Relaxed structures: MnFe2CoNi8

In MnFe2CoNi8, every Ni atom was replaced by Pd or Pt. Each began in the structure of MnFe2CoNi8, and the atoms and the lattice relaxed within its symmetry.

MnFe2CoPt8 (Pmm2), held on the lattice of MnFe2CoNi8, spin-polarized, relaxed in PBE (VASP):
{"group": "Pmm2", "cell": {"a": 3.539, "b": 3.572, "c": 10.635}, "sites": [["Co", "1c", 0.5, 0, 0.1646], ["Fe", "1a", 0, 0, 0.0093], ["Fe", "1a", 0, 0, 0.6673], ["Mn", "1a", 0, 0, 0.3244], ["Pt", "1b", 0, 0.5, 0.1659], ["Pt", "1b", 0, 0.5, 0.4966], ["Pt", "1b", 0, 0.5, 0.8374], ["Pt", "1c", 0.5, 0, 0.4974], ["Pt", "1c", 0.5, 0, 0.8368], ["Pt", "1d", 0.5, 0.5, 0.0068], ["Pt", "1d", 0.5, 0.5, 0.3263], ["Pt", "1d", 0.5, 0.5, 0.6672]]}
